Relaxed structures: C3H20Cl2N2O5Pt

Hydrostatic pressure was applied to C3H20Cl2N2O5Pt. The atoms and the lattice relaxed at each pressure.

C3H20Cl2N2O5Pt (P-1), at 1.5 GPa, relaxed in r2SCAN+rVV10 (our DFT code):
{"group": "P-1", "cell": {"a": 6.163, "b": 7.325, "c": 12.786, "alpha": 97.54, "beta": 102.67, "gamma": 102.56}, "sites": [["C", "2i", 0.0024, 0.834, 0.6309], ["C", "2i", 0.381, 0.1271, 0.3938], ["C", "2i", 0.417, 0.2025, 0.7734], ["Cl", "2i", 0.1243, 0.6466, 0.3844], ["Cl", "2i", 0.4732, 0.2799, 0.186], ["H", "2i", 0.0224, 0.924, 0.57], ["H", "2i", 0.0571, 0.9226, 0.7119], ["H", "2i", 0.0879, 0.2135, 0.9028], ["H", "2i", 0.1041, 0.7308, 0.6241], ["H", "2i", 0.1204, 0.6407, 0.7843], ["H", "2i", 0.1256, 0.9303, 0.0881], ["H", "2i", 0.1343, 0.5337, 0.9197], ["H", "2i", 0.1475, 0.8558, 0.9159], ["H", "2i", 0.2302, 0.7349, 0.189], ["H", "2i", 0.2778, 0.4571, 0.6329], ["H", "2i", 0.2813, 0.2758, 0.7734], ["H", "2i", 0.2964, 0.3516, 0.4674], ["H", "2i", 0.3244, 0.0265, 0.317], ["H", "2i", 0.3271, 0.5884, 0.114], ["H", "2i", 0.3547, 0.0513, 0.4599], ["H", "2i", 0.3864, 0.8795, 0.9936], ["H", "2i", 0.3866, 0.5374, 0.9355], ["H", "2i", 0.3922, 0.1271, 0.691], ["H", "2i", 0.4067, 0.1016, 0.8291], ["H", "2i", 0.4388, 0.7984, 0.5894], ["N", "2i", 0.241, 0.2659, 0.3898], ["N", "2i", 0.3564, 0.6605, 0.1926], ["O", "2i", 0.0038, 0.6461, 0.8238], ["O", "2i", 0.0479, 0.8817, 0.1418], ["O", "2i", 0.2572, 0.4875, 0.9643], ["O", "2i", 0.265, 0.9435, 0.9775], ["O", "2i", 0.3988, 0.4285, 0.6016], ["Pt", "2i", 0.3005, 0.4601, 0.2883]]}

C3H20Cl2N2O5Pt (P-1), at 1.5 GPa, relaxed in HSE06+D3(BJ) (our DFT code):
{"group": "P-1", "cell": {"a": 6.178, "b": 7.433, "c": 12.808, "alpha": 97.17, "beta": 103.25, "gamma": 103.33}, "sites": [["C", "2i", 0.0009, 0.1661, 0.3703], ["C", "2i", 0.3807, 0.1289, 0.3926], ["C", "2i", 0.4186, 0.2059, 0.7714], ["Cl", "2i", 0.1284, 0.6395, 0.3844], ["Cl", "2i", 0.4702, 0.284, 0.1877], ["H", "2i", 0.0172, 0.9223, 0.5686], ["H", "2i", 0.0588, 0.9222, 0.7103], ["H", "2i", 0.0881, 0.2263, 0.9032], ["H", "2i", 0.0997, 0.7332, 0.6228], ["H", "2i", 0.1201, 0.6451, 0.7828], ["H", "2i", 0.1226, 0.9197, 0.0872], ["H", "2i", 0.1373, 0.5411, 0.9194], ["H", "2i", 0.1461, 0.8556, 0.916], ["H", "2i", 0.2298, 0.7277, 0.1898], ["H", "2i", 0.2771, 0.4561, 0.6318], ["H", "2i", 0.2812, 0.2745, 0.7706], ["H", "2i", 0.3012, 0.3484, 0.4675], ["H", "2i", 0.3222, 0.0307, 0.3154], ["H", "2i", 0.3273, 0.5864, 0.1162], ["H", "2i", 0.3551, 0.0522, 0.4578], ["H", "2i", 0.3852, 0.8836, 0.9945], ["H", "2i", 0.3887, 0.5436, 0.9364], ["H", "2i", 0.3928, 0.1312, 0.6893], ["H", "2i", 0.4099, 0.1065, 0.827], ["H", "2i", 0.4382, 0.7976, 0.5902], ["N", "2i", 0.2438, 0.2652, 0.3897], ["N", "2i", 0.356, 0.6562, 0.1945], ["O", "2i", 0.0045, 0.6492, 0.8218], ["O", "2i", 0.0478, 0.8693, 0.1407], ["O", "2i", 0.2585, 0.4958, 0.9643], ["O", "2i", 0.262, 0.9431, 0.9781], ["O", "2i", 0.3978, 0.4298, 0.6015], ["Pt", "2i", 0.3012, 0.4584, 0.2893]]}

C3H20Cl2N2O5Pt (P-1), at 1.5 GPa, relaxed in LDA (SIESTA):
{"group": "P-1", "cell": {"a": 5.974, "b": 7.187, "c": 12.232, "alpha": 97.07, "beta": 103.37, "gamma": 102.82}, "sites": [["C", "2i", 0.0096, 0.8442, 0.6346], ["C", "2i", 0.3815, 0.1165, 0.3906], ["C", "2i", 0.4125, 0.2012, 0.7753], ["Cl", "2i", 0.1171, 0.6428, 0.3845], ["Cl", "2i", 0.4748, 0.2773, 0.1795], ["H", "2i", 0.0335, 0.9402, 0.5693], ["H", "2i", 0.064, 0.9388, 0.7218], ["H", "2i", 0.0913, 0.2368, 0.9055], ["H", "2i", 0.1217, 0.7382, 0.6295], ["H", "2i", 0.1261, 0.537, 0.9108], ["H", "2i", 0.1316, 0.9196, 0.0778], ["H", "2i", 0.1422, 0.6555, 0.786], ["H", "2i", 0.1434, 0.8407, 0.9139], ["H", "2i", 0.2184, 0.7435, 0.1787], ["H", "2i", 0.2563, 0.4514, 0.6327], ["H", "2i", 0.2633, 0.2745, 0.7701], ["H", "2i", 0.3041, 0.3469, 0.4771], ["H", "2i", 0.3189, 0.0163, 0.3053], ["H", "2i", 0.3232, 0.5845, 0.1001], ["H", "2i", 0.3498, 0.0285, 0.4583], ["H", "2i", 0.3903, 0.5241, 0.931], ["H", "2i", 0.3904, 0.1206, 0.6872], ["H", "2i", 0.3936, 0.0942, 0.8351], ["H", "2i", 0.4043, 0.8874, 0.0027], ["H", "2i", 0.4246, 0.8058, 0.5883], ["N", "2i", 0.2413, 0.2593, 0.39], ["N", "2i", 0.3537, 0.6597, 0.1859], ["O", "2i", 0.0179, 0.6512, 0.8293], ["O", "2i", 0.0505, 0.8734, 0.1389], ["O", "2i", 0.2493, 0.4751, 0.9605], ["O", "2i", 0.2653, 0.9425, 0.9807], ["O", "2i", 0.3911, 0.4337, 0.6005], ["Pt", "2i", 0.2993, 0.457, 0.2853]]}

C3H20Cl2N2O5Pt (P-1), at 2 GPa, relaxed in r2SCAN+D3(BJ) (our DFT code) (doubtful: two programs disagree under rVV10):
{"group": "P-1", "cell": {"a": 6.135, "b": 7.283, "c": 12.702, "alpha": 97.44, "beta": 102.51, "gamma": 102.42}, "sites": [["C", "2i", 0.0057, 0.8362, 0.6304], ["C", "2i", 0.3787, 0.1233, 0.3946], ["C", "2i", 0.4166, 0.2022, 0.7733], ["Cl", "2i", 0.1235, 0.6468, 0.3852], ["Cl", "2i", 0.4724, 0.2771, 0.1857], ["H", "2i", 0.0267, 0.9279, 0.5699], ["H", "2i", 0.06, 0.9239, 0.7119], ["H", "2i", 0.0887, 0.2141, 0.9021], ["H", "2i", 0.1075, 0.7325, 0.6233], ["H", "2i", 0.1226, 0.6422, 0.7841], ["H", "2i", 0.1253, 0.9302, 0.0886], ["H", "2i", 0.1346, 0.5332, 0.9189], ["H", "2i", 0.1474, 0.8548, 0.9164], ["H", "2i", 0.2301, 0.7358, 0.1887], ["H", "2i", 0.277, 0.4578, 0.6337], ["H", "2i", 0.2804, 0.276, 0.7731], ["H", "2i", 0.2937, 0.3495, 0.4682], ["H", "2i", 0.3234, 0.0229, 0.3175], ["H", "2i", 0.328, 0.5888, 0.1134], ["H", "2i", 0.3511, 0.0467, 0.4607], ["H", "2i", 0.3871, 0.8793, 0.9944], ["H", "2i", 0.3874, 0.5368, 0.935], ["H", "2i", 0.3928, 0.1274, 0.6905], ["H", "2i", 0.4053, 0.1003, 0.8289], ["H", "2i", 0.4408, 0.8022, 0.5881], ["N", "2i", 0.2385, 0.2633, 0.3904], ["N", "2i", 0.3566, 0.6608, 0.1923], ["O", "2i", 0.0053, 0.6464, 0.8239], ["O", "2i", 0.0467, 0.8815, 0.1426], ["O", "2i", 0.2574, 0.486, 0.9637], ["O", "2i", 0.2646, 0.943, 0.9781], ["O", "2i", 0.3986, 0.4318, 0.6015], ["Pt", "2i", 0.2998, 0.4589, 0.2884]]}

C3H20Cl2N2O5Pt (P-1), at 2 GPa, relaxed in rVV10 (VASP) (doubtful: two programs disagree under rVV10):
{"group": "P-1", "cell": {"a": 6.167, "b": 7.299, "c": 12.737, "alpha": 97.39, "beta": 102.31, "gamma": 102.63}, "sites": [["C", "2i", 0.0068, 0.8429, 0.6295], ["C", "2i", 0.3801, 0.1187, 0.3944], ["C", "2i", 0.4156, 0.199, 0.7742], ["Cl", "2i", 0.1213, 0.6477, 0.3872], ["Cl", "2i", 0.4705, 0.2728, 0.1831], ["H", "2i", 0.0279, 0.9365, 0.5693], ["H", "2i", 0.0608, 0.9297, 0.7116], ["H", "2i", 0.0916, 0.2173, 0.9021], ["H", "2i", 0.1087, 0.739, 0.6213], ["H", "2i", 0.1238, 0.931, 0.0877], ["H", "2i", 0.1299, 0.6471, 0.7844], ["H", "2i", 0.1347, 0.5336, 0.9183], ["H", "2i", 0.1479, 0.8566, 0.9165], ["H", "2i", 0.2293, 0.738, 0.1874], ["H", "2i", 0.2709, 0.4552, 0.6343], ["H", "2i", 0.2792, 0.2727, 0.774], ["H", "2i", 0.2932, 0.3448, 0.4696], ["H", "2i", 0.3259, 0.0197, 0.3164], ["H", "2i", 0.328, 0.5907, 0.1113], ["H", "2i", 0.3521, 0.039, 0.4597], ["H", "2i", 0.3887, 0.8819, 0.9969], ["H", "2i", 0.3901, 0.5369, 0.9349], ["H", "2i", 0.393, 0.1247, 0.6911], ["H", "2i", 0.403, 0.0959, 0.8297], ["H", "2i", 0.4393, 0.8047, 0.5878], ["N", "2i", 0.2382, 0.2582, 0.3914], ["N", "2i", 0.3565, 0.6631, 0.1907], ["O", "2i", 0.0115, 0.6495, 0.8251], ["O", "2i", 0.0441, 0.8815, 0.1425], ["O", "2i", 0.2578, 0.4844, 0.9633], ["O", "2i", 0.2651, 0.9458, 0.9795], ["O", "2i", 0.3942, 0.4314, 0.6013], ["Pt", "2i", 0.299, 0.4577, 0.288]]}

C3H20Cl2N2O5Pt (P-1), at 2 GPa, relaxed in r2SCAN+rVV10 (our DFT code):
{"group": "P-1", "cell": {"a": 6.129, "b": 7.266, "c": 12.682, "alpha": 97.41, "beta": 102.41, "gamma": 102.3}, "sites": [["C", "2i", 0.0061, 0.8357, 0.6307], ["C", "2i", 0.3791, 0.1242, 0.3955], ["C", "2i", 0.4155, 0.2022, 0.7737], ["Cl", "2i", 0.1218, 0.6473, 0.3847], ["Cl", "2i", 0.4735, 0.277, 0.1856], ["H", "2i", 0.0277, 0.9272, 0.5698], ["H", "2i", 0.059, 0.9241, 0.7122], ["H", "2i", 0.0889, 0.2111, 0.9022], ["H", "2i", 0.1087, 0.7317, 0.6242], ["H", "2i", 0.1227, 0.642, 0.7846], ["H", "2i", 0.1265, 0.932, 0.0886], ["H", "2i", 0.1331, 0.5315, 0.9192], ["H", "2i", 0.1476, 0.8548, 0.9164], ["H", "2i", 0.2305, 0.7373, 0.1885], ["H", "2i", 0.2776, 0.4578, 0.6339], ["H", "2i", 0.2793, 0.2768, 0.7734], ["H", "2i", 0.2924, 0.3507, 0.4683], ["H", "2i", 0.324, 0.0226, 0.3186], ["H", "2i", 0.3282, 0.5894, 0.1128], ["H", "2i", 0.3515, 0.0482, 0.4621], ["H", "2i", 0.3862, 0.5357, 0.9348], ["H", "2i", 0.388, 0.8784, 0.9937], ["H", "2i", 0.3919, 0.127, 0.6908], ["H", "2i", 0.4038, 0.1, 0.8296], ["H", "2i", 0.4403, 0.8011, 0.5874], ["N", "2i", 0.238, 0.2641, 0.3904], ["N", "2i", 0.3571, 0.6617, 0.1919], ["O", "2i", 0.0049, 0.6461, 0.8245], ["O", "2i", 0.0471, 0.8838, 0.1427], ["O", "2i", 0.2566, 0.4843, 0.964], ["O", "2i", 0.2655, 0.9429, 0.9779], ["O", "2i", 0.3995, 0.4317, 0.6015], ["Pt", "2i", 0.2995, 0.4594, 0.2881]]}

C3H20Cl2N2O5Pt (P-1), at 2 GPa, relaxed in SCAN+rVV10 (VASP):
{"group": "P-1", "cell": {"a": 6.081, "b": 7.228, "c": 12.613, "alpha": 97.49, "beta": 102.39, "gamma": 102.25}, "sites": [["C", "2i", 0.01, 0.8368, 0.6315], ["C", "2i", 0.3775, 0.1221, 0.3962], ["C", "2i", 0.4148, 0.2024, 0.7729], ["Cl", "2i", 0.121, 0.6482, 0.3841], ["Cl", "2i", 0.4727, 0.2738, 0.186], ["H", "2i", 0.0319, 0.9281, 0.5699], ["H", "2i", 0.0619, 0.9261, 0.7134], ["H", "2i", 0.0921, 0.2164, 0.9029], ["H", "2i", 0.114, 0.7324, 0.6254], ["H", "2i", 0.1264, 0.9284, 0.0872], ["H", "2i", 0.1273, 0.6452, 0.7857], ["H", "2i", 0.134, 0.5344, 0.9187], ["H", "2i", 0.146, 0.8534, 0.9164], ["H", "2i", 0.2283, 0.7361, 0.1872], ["H", "2i", 0.2746, 0.4567, 0.6338], ["H", "2i", 0.2768, 0.2767, 0.7722], ["H", "2i", 0.2912, 0.3509, 0.4689], ["H", "2i", 0.322, 0.0193, 0.319], ["H", "2i", 0.3291, 0.5879, 0.1116], ["H", "2i", 0.3488, 0.047, 0.4635], ["H", "2i", 0.3908, 0.8793, 0.9949], ["H", "2i", 0.3911, 0.5379, 0.935], ["H", "2i", 0.3933, 0.1274, 0.6896], ["H", "2i", 0.4024, 0.0994, 0.8288], ["H", "2i", 0.4405, 0.8028, 0.5865], ["N", "2i", 0.2361, 0.2634, 0.3905], ["N", "2i", 0.3566, 0.6599, 0.1913], ["O", "2i", 0.0073, 0.6474, 0.8256], ["O", "2i", 0.0454, 0.8801, 0.1417], ["O", "2i", 0.2589, 0.4862, 0.9636], ["O", "2i", 0.2651, 0.9422, 0.9788], ["O", "2i", 0.3989, 0.433, 0.6012], ["Pt", "2i", 0.2987, 0.4581, 0.2877]]}

C3H20Cl2N2O5Pt (P-1), at 2 GPa, relaxed in HSE06+D3(BJ) (our DFT code):
{"group": "P-1", "cell": {"a": 6.146, "b": 7.351, "c": 12.707, "alpha": 97.23, "beta": 102.99, "gamma": 102.94}, "sites": [["C", "2i", 0.0017, 0.8355, 0.6296], ["C", "2i", 0.3805, 0.126, 0.3943], ["C", "2i", 0.4167, 0.2044, 0.7718], ["Cl", "2i", 0.1257, 0.6425, 0.3846], ["Cl", "2i", 0.4717, 0.2807, 0.1872], ["H", "2i", 0.0213, 0.9255, 0.5685], ["H", "2i", 0.0591, 0.924, 0.7108], ["H", "2i", 0.0885, 0.2218, 0.9026], ["H", "2i", 0.1038, 0.7337, 0.6229], ["H", "2i", 0.1213, 0.6458, 0.783], ["H", "2i", 0.1241, 0.9236, 0.0877], ["H", "2i", 0.1355, 0.5382, 0.9187], ["H", "2i", 0.1462, 0.8555, 0.9162], ["H", "2i", 0.2303, 0.7313, 0.1893], ["H", "2i", 0.2759, 0.456, 0.6328], ["H", "2i", 0.2795, 0.2753, 0.771], ["H", "2i", 0.2982, 0.3485, 0.4685], ["H", "2i", 0.324, 0.0264, 0.317], ["H", "2i", 0.3277, 0.5874, 0.1149], ["H", "2i", 0.3538, 0.049, 0.46], ["H", "2i", 0.3864, 0.8823, 0.9944], ["H", "2i", 0.3879, 0.5414, 0.9353], ["H", "2i", 0.3915, 0.1293, 0.6892], ["H", "2i", 0.4068, 0.1038, 0.8277], ["H", "2i", 0.4383, 0.7998, 0.5882], ["N", "2i", 0.2419, 0.264, 0.3904], ["N", "2i", 0.357, 0.6582, 0.1938], ["O", "2i", 0.0045, 0.6494, 0.8223], ["O", "2i", 0.0476, 0.8739, 0.1416], ["O", "2i", 0.2577, 0.4921, 0.9637], ["O", "2i", 0.2631, 0.9434, 0.9782], ["O", "2i", 0.3976, 0.4309, 0.6016], ["Pt", "2i", 0.3007, 0.4582, 0.2891]]}

C3H20Cl2N2O5Pt (P-1), at 2 GPa, relaxed in LDA (SIESTA):
{"group": "P-1", "cell": {"a": 5.953, "b": 7.129, "c": 12.166, "alpha": 97.04, "beta": 103.12, "gamma": 102.56}, "sites": [["C", "2i", 0.0117, 0.8461, 0.6345], ["C", "2i", 0.3813, 0.115, 0.3925], ["C", "2i", 0.4121, 0.2014, 0.7762], ["Cl", "2i", 0.1152, 0.6439, 0.3848], ["Cl", "2i", 0.4753, 0.2744, 0.1794], ["H", "2i", 0.037, 0.9429, 0.569], ["H", "2i", 0.0631, 0.9412, 0.7218], ["H", "2i", 0.0916, 0.2343, 0.9046], ["H", "2i", 0.1254, 0.5356, 0.9102], ["H", "2i", 0.1255, 0.7398, 0.6302], ["H", "2i", 0.1317, 0.9223, 0.0782], ["H", "2i", 0.1432, 0.8406, 0.914], ["H", "2i", 0.1433, 0.6563, 0.7859], ["H", "2i", 0.2185, 0.7453, 0.1784], ["H", "2i", 0.2566, 0.4519, 0.6338], ["H", "2i", 0.2632, 0.2766, 0.7701], ["H", "2i", 0.3012, 0.3469, 0.4778], ["H", "2i", 0.3222, 0.0145, 0.307], ["H", "2i", 0.3227, 0.5842, 0.099], ["H", "2i", 0.3474, 0.026, 0.4602], ["H", "2i", 0.3898, 0.522, 0.9302], ["H", "2i", 0.3907, 0.0947, 0.8369], ["H", "2i", 0.3912, 0.1193, 0.6882], ["H", "2i", 0.4043, 0.8862, 0.0029], ["H", "2i", 0.4249, 0.8062, 0.5852], ["N", "2i", 0.2392, 0.2583, 0.3907], ["N", "2i", 0.3537, 0.6601, 0.1851], ["O", "2i", 0.0181, 0.651, 0.8294], ["O", "2i", 0.05, 0.8764, 0.1398], ["O", "2i", 0.2487, 0.4726, 0.96], ["O", "2i", 0.2656, 0.9428, 0.9806], ["O", "2i", 0.3919, 0.4362, 0.6007], ["Pt", "2i", 0.2985, 0.4564, 0.2853]]}
